Relaxed structures from a DFT study of interstitial H in WSe2 (P63/mmc)

They can include metastable forms and reference structures, such as a clean host or a free molecule. Learned potentials proposed many of the starting structures, and made any amorphous part.

A periodic cell (HSe36W18, net moment 1 μB), relaxed in HSE06:
55
Lattice="9.9001 0 0 4.95 8.5737 0 0 0 13.1509" pbc="T T T"
Se 1.662 0.934 1.619
Se 4.963 0.934 1.619
Se 8.263 0.931 1.619
Se 3.312 3.791 1.62
Se 6.613 3.79 1.62
Se 9.911 3.791 1.62
Se 4.964 6.648 1.621
Se 11.561 6.648 1.621
Se 8.262 6.652 1.62
W 3.307 1.88 3.27
W 6.608 1.879 3.27
W 9.906 1.879 3.269
W 4.958 4.737 3.27
W 8.257 4.739 3.27
W 11.556 4.737 3.27
W 6.607 7.598 3.269
W 9.907 7.598 3.27
W 13.208 7.595 3.27
Se 1.662 0.934 4.92
Se 4.963 0.933 4.92
Se 8.263 0.931 4.92
Se 3.313 3.79 4.919
Se 6.614 3.789 4.919
Se 9.911 3.79 4.919
Se 4.964 6.648 4.918
Se 11.562 6.648 4.919
Se 8.263 6.651 4.918
Se 13.206 7.504 8.128
Se 3.309 1.882 8.195
Se 6.639 1.875 8.211
Se 9.881 1.878 8.214
Se 4.959 4.73 8.189
Se 11.554 4.724 8.181
Se 8.256 4.829 8.157
Se 6.594 7.616 8.192
Se 9.923 7.613 8.196
W 8.269 0.719 9.844
W 1.661 0.937 9.844
W 4.969 0.938 9.844
H 8.266 2.975 9.843
W 3.308 3.791 9.844
W 6.64 3.85 9.844
W 9.893 3.86 9.844
W 4.95 6.638 9.844
W 11.576 6.625 9.844
W 8.262 6.693 9.844
Se 3.31 1.881 11.493
Se 6.639 1.874 11.476
Se 9.882 1.878 11.475
Se 4.96 4.73 11.5
Se 11.555 4.724 11.508
Se 8.256 4.828 11.531
Se 6.595 7.616 11.497
Se 9.923 7.613 11.492
Se 13.207 7.504 11.561

A periodic cell (HSe36W18, charge +1), relaxed in DD-RSH-CAM:
55
Lattice="9.9001 0 0 4.95 8.5737 0 0 0 13.1509" pbc="T T T"
Se 1.663 0.935 1.619
Se 4.962 0.935 1.619
Se 8.263 0.936 1.619
Se 3.313 3.794 1.619
Se 6.613 3.793 1.619
Se 9.913 3.793 1.619
Se 4.963 6.651 1.619
Se 8.263 6.652 1.619
Se 11.563 6.651 1.619
W 3.307 1.883 3.273
W 6.607 1.883 3.272
W 9.908 1.883 3.273
W 4.957 4.741 3.273
W 8.258 4.741 3.272
W 11.558 4.741 3.273
W 6.607 7.598 3.273
W 9.908 7.598 3.273
W 13.208 7.598 3.272
Se 1.663 0.935 4.926
Se 4.963 0.935 4.926
Se 8.263 0.935 4.926
Se 3.313 3.793 4.926
Se 6.613 3.793 4.926
Se 9.913 3.793 4.926
Se 4.963 6.651 4.926
Se 8.263 6.651 4.926
Se 11.563 6.651 4.926
Se 3.31 1.886 8.183
Se 6.586 1.869 8.165
Se 9.933 1.868 8.165
Se 4.959 4.743 8.18
Se 11.559 4.741 8.179
Se 8.258 4.768 8.165
Se 6.612 7.6 8.178
Se 9.911 7.598 8.181
Se 13.211 7.596 8.18
W 1.674 0.93 9.841
W 4.958 0.931 9.841
W 8.262 0.925 9.841
H 8.268 2.846 9.84
W 3.311 3.797 9.841
W 6.604 3.794 9.841
W 9.924 3.797 9.841
W 11.564 6.646 9.841
W 4.972 6.654 9.841
W 8.265 6.661 9.841
Se 3.31 1.886 11.499
Se 6.586 1.867 11.518
Se 9.934 1.866 11.517
Se 4.959 4.743 11.501
Se 11.56 4.741 11.503
Se 8.259 4.768 11.517
Se 6.613 7.599 11.503
Se 9.912 7.597 11.5
Se 13.211 7.595 11.501

A periodic cell (HSe36W18, charge -1), relaxed in DD-RSH-CAM:
55
Lattice="9.9001 0 0 4.95 8.5737 0 0 0 13.1509" pbc="T T T"
Se 9.911 3.925 1.466
Se 4.96 0.967 1.608
Se 3.289 3.785 1.619
Se 6.62 3.789 1.613
Se 4.957 6.566 1.573
Se 8.259 6.671 1.63
Se 11.55 6.679 1.614
Se 1.596 0.972 1.651
Se 8.319 0.96 1.658
W 3.296 1.885 3.273
W 6.609 1.892 3.27
W 9.898 2.241 3.27
W 4.945 4.723 3.272
W 8.323 4.727 3.271
W 11.485 4.753 3.27
W 13.235 7.527 3.271
W 6.548 7.568 3.27
W 9.907 7.644 3.271
H 4.919 8.418 3.277
Se 1.593 0.972 4.891
Se 4.963 0.967 4.934
Se 8.322 0.962 4.882
Se 3.29 3.785 4.925
Se 6.62 3.788 4.926
Se 8.258 6.672 4.911
Se 11.552 6.679 4.926
Se 4.957 6.566 4.97
Se 9.913 3.927 5.073
Se 3.3 1.906 8.19
Se 6.598 1.905 8.191
Se 9.897 1.909 8.189
Se 4.948 4.76 8.193
Se 8.247 4.765 8.193
Se 11.55 4.766 8.194
Se 6.598 7.625 8.194
Se 9.898 7.622 8.193
Se 13.202 7.625 8.193
W 1.651 0.966 9.847
W 4.953 0.957 9.848
W 8.257 0.963 9.848
W 3.307 3.814 9.848
W 6.604 3.815 9.848
W 9.903 3.815 9.847
W 4.955 6.671 9.847
W 8.257 6.675 9.848
W 11.555 6.679 9.847
Se 3.298 1.906 11.505
Se 6.598 1.906 11.505
Se 9.898 1.911 11.506
Se 4.95 4.761 11.503
Se 8.248 4.765 11.502
Se 11.551 4.767 11.5
Se 6.598 7.625 11.5
Se 9.9 7.623 11.505
Se 13.202 7.623 11.501

A periodic cell (HSe36W18, net moment 1 μB), relaxed in DD-RSH-CAM:
55
Lattice="9.9001 0 0 4.95 8.5737 0 0 0 13.1509" pbc="T T T"
Se 1.662 0.935 1.615
Se 4.964 0.934 1.615
Se 8.263 0.932 1.615
Se 3.312 3.791 1.616
Se 6.614 3.79 1.617
Se 9.911 3.791 1.617
Se 4.964 6.648 1.617
Se 11.562 6.648 1.617
Se 8.263 6.652 1.617
W 3.307 1.88 3.27
W 6.608 1.879 3.27
W 9.906 1.879 3.269
W 4.958 4.737 3.27
W 8.257 4.74 3.27
W 11.556 4.737 3.27
W 6.607 7.598 3.269
W 9.907 7.598 3.27
W 13.208 7.595 3.27
Se 1.663 0.934 4.924
Se 4.964 0.934 4.924
Se 8.264 0.932 4.924
Se 3.313 3.791 4.923
Se 6.614 3.79 4.923
Se 9.912 3.79 4.923
Se 4.965 6.648 4.923
Se 11.562 6.648 4.923
Se 8.263 6.651 4.922
Se 13.206 7.506 8.125
Se 3.309 1.882 8.191
Se 6.638 1.874 8.205
Se 9.882 1.878 8.207
Se 4.959 4.73 8.185
Se 11.553 4.724 8.178
Se 8.256 4.828 8.153
Se 6.594 7.616 8.188
Se 9.922 7.613 8.192
W 8.269 0.723 9.844
W 1.662 0.937 9.844
W 4.969 0.938 9.844
H 8.266 2.969 9.842
W 3.308 3.791 9.844
W 6.641 3.848 9.844
W 9.892 3.858 9.844
W 4.951 6.639 9.845
W 11.575 6.625 9.845
W 8.262 6.692 9.844
Se 3.31 1.881 11.497
Se 6.638 1.874 11.482
Se 9.883 1.877 11.481
Se 4.96 4.729 11.503
Se 11.554 4.723 11.511
Se 8.256 4.827 11.535
Se 6.595 7.616 11.501
Se 9.922 7.613 11.496
Se 13.207 7.506 11.564

A periodic cell (HSe36W18, atomic moments summing to 0.9 μB), relaxed in r2SCAN+rVV10:
55
Lattice="9.9001 0 0 4.95 8.5737 0 0 0 13.1509" pbc="T T T"
Se 1.663 0.975 1.607
Se 4.962 0.974 1.609
Se 8.264 0.976 1.608
Se 3.315 3.833 1.608
Se 6.615 3.832 1.609
Se 9.915 3.833 1.607
Se 4.964 6.69 1.607
Se 8.263 6.69 1.608
Se 11.564 6.691 1.608
W 3.304 1.921 3.269
W 6.605 1.921 3.269
W 9.906 1.922 3.269
W 4.957 4.779 3.269
W 8.257 4.779 3.269
W 11.556 4.78 3.269
W 6.606 7.638 3.269
W 9.905 7.636 3.269
W 13.206 7.637 3.269
Se 1.663 0.975 4.931
Se 4.962 0.973 4.929
Se 8.264 0.975 4.93
Se 3.314 3.832 4.93
Se 6.615 3.832 4.93
Se 9.915 3.833 4.931
Se 4.965 6.69 4.931
Se 8.263 6.689 4.931
Se 11.565 6.691 4.931
Se 6.551 1.891 8.147
Se 11.614 4.811 8.127
Se 3.295 1.931 8.187
Se 9.907 1.934 8.193
Se 4.97 4.787 8.173
Se 8.262 4.78 8.19
Se 6.61 7.643 8.179
Se 9.908 7.624 8.184
Se 13.216 7.639 8.172
W 1.668 0.977 9.845
W 4.944 0.962 9.844
W 8.2 0.953 9.843
H 8.224 2.845 9.844
W 6.57 3.788 9.845
W 3.32 3.856 9.845
W 10.053 3.922 9.844
W 4.975 6.695 9.844
W 8.267 6.696 9.843
W 11.584 6.678 9.844
Se 3.295 1.93 11.502
Se 6.552 1.89 11.54
Se 9.907 1.934 11.496
Se 4.97 4.786 11.516
Se 8.263 4.78 11.498
Se 6.611 7.641 11.509
Se 9.908 7.623 11.503
Se 13.217 7.639 11.516
Se 11.614 4.811 11.561

A periodic cell (HSe36W18, atomic moments summing to 0.9 μB), relaxed in r2SCAN+rVV10:
55
Lattice="9.9001 0 0 4.95 8.5737 0 0 0 13.1509" pbc="T T T"
Se 9.892 3.902 1.549
Se 1.624 0.984 1.612
Se 4.938 0.974 1.609
Se 8.25 0.981 1.612
Se 3.28 3.821 1.606
Se 6.599 3.819 1.602
Se 4.941 6.618 1.572
Se 8.24 6.694 1.603
Se 11.546 6.701 1.598
W 3.282 1.923 3.269
W 6.586 1.924 3.268
W 9.878 2.096 3.268
W 4.936 4.747 3.269
W 8.25 4.784 3.268
W 11.525 4.795 3.268
W 6.564 7.59 3.268
W 9.891 7.635 3.269
W 13.204 7.585 3.268
H 4.938 8.509 3.27
Se 1.624 0.983 4.926
Se 4.939 0.973 4.928
Se 8.252 0.98 4.925
Se 3.28 3.82 4.931
Se 6.599 3.818 4.934
Se 8.24 6.694 4.934
Se 11.547 6.7 4.939
Se 9.893 3.903 4.987
Se 4.941 6.617 4.965
Se 3.287 1.923 8.182
Se 6.586 1.923 8.183
Se 9.886 1.925 8.183
Se 4.937 4.78 8.184
Se 8.236 4.782 8.184
Se 11.537 4.783 8.184
Se 6.586 7.641 8.184
Se 9.886 7.64 8.184
Se 13.188 7.641 8.184
W 1.641 0.978 9.845
W 4.942 0.975 9.845
W 8.243 0.978 9.845
W 3.292 3.832 9.845
W 6.592 3.833 9.845
W 9.891 3.834 9.845
W 4.942 6.69 9.845
W 8.242 6.692 9.845
W 11.543 6.694 9.844
Se 3.287 1.923 11.507
Se 6.587 1.923 11.507
Se 9.887 1.925 11.507
Se 4.937 4.779 11.506
Se 8.236 4.782 11.506
Se 11.538 4.783 11.505
Se 6.587 7.641 11.505
Se 9.888 7.639 11.507
Se 13.189 7.64 11.505
